Relaxed structures: Ca4ZnO5

A uniaxial stress strained Ca4ZnO5 along [001]. Positive strain is tensile. The atoms and the rest of the lattice relaxed, so that the only stress is the imposed one.

Ca4ZnO5 (I4/mmm), unstable to distortion according to a learned potential, relaxed in r2SCAN (VASP):
{"group": "I4/mmm", "cell": {"a": 3.356, "c": 23.287}, "sites": [["Ca", "4e", 0, 0, 0.198], ["Ca", "4e", 0, 0, 0.4059], ["O", "2b", 0, 0, 0.5], ["O", "4e", 0, 0, 0.0925], ["O", "4e", 0, 0, 0.3012], ["Zn", "2a", 0, 0, 0]]}

Ca4ZnO5 (I4/mmm), -0.8% uniaxial strain along [001], relaxed in PBE (VASP):
{"group": "I4/mmm", "cell": {"a": 3.391, "c": 23.301}, "sites": [["Ca", "4e", 0, 0, 0.1982], ["Ca", "4e", 0, 0, 0.4059], ["O", "2b", 0, 0, 0.5], ["O", "4e", 0, 0, 0.0929], ["O", "4e", 0, 0, 0.3011], ["Zn", "2a", 0, 0, 0]]}

Ca4ZnO5 (I4/mmm), +0.8% uniaxial strain along [001], relaxed in PBE (VASP):
{"group": "I4/mmm", "cell": {"a": 3.377, "c": 23.677}, "sites": [["Ca", "4e", 0, 0, 0.1982], ["Ca", "4e", 0, 0, 0.4063], ["O", "2b", 0, 0, 0.5], ["O", "4e", 0, 0, 0.0928], ["O", "4e", 0, 0, 0.3012], ["Zn", "2a", 0, 0, 0]]}

Ca4ZnO5 (I4/mmm), +1.6% uniaxial strain along [001], relaxed in PBE (VASP):
{"group": "I4/mmm", "cell": {"a": 3.371, "c": 23.865}, "sites": [["Ca", "4e", 0, 0, 0.1982], ["Ca", "4e", 0, 0, 0.4065], ["O", "2b", 0, 0, 0.5], ["O", "4e", 0, 0, 0.0928], ["O", "4e", 0, 0, 0.3012], ["Zn", "2a", 0, 0, 0]]}

Ca4ZnO5 (I4/mmm), +1.6% uniaxial strain along [001], relaxed in r2SCAN (VASP):
{"group": "I4/mmm", "cell": {"a": 3.344, "c": 23.659}, "sites": [["Ca", "4e", 0, 0, 0.198], ["Ca", "4e", 0, 0, 0.4063], ["O", "2b", 0, 0, 0.5], ["O", "4e", 0, 0, 0.0923], ["O", "4e", 0, 0, 0.3013], ["Zn", "2a", 0, 0, 0]]}

Ca4ZnO5 (I4/mmm), +1.6% uniaxial strain along [001], other dimensions held, relaxed in PBE (VASP):
{"group": "I4/mmm", "cell": {"a": 3.384, "c": 23.865}, "sites": [["Ca", "4e", 0, 0, 0.1982], ["Ca", "4e", 0, 0, 0.4066], ["O", "2b", 0, 0, 0.5], ["O", "4e", 0, 0, 0.0926], ["O", "4e", 0, 0, 0.3012], ["Zn", "2a", 0, 0, 0]]}
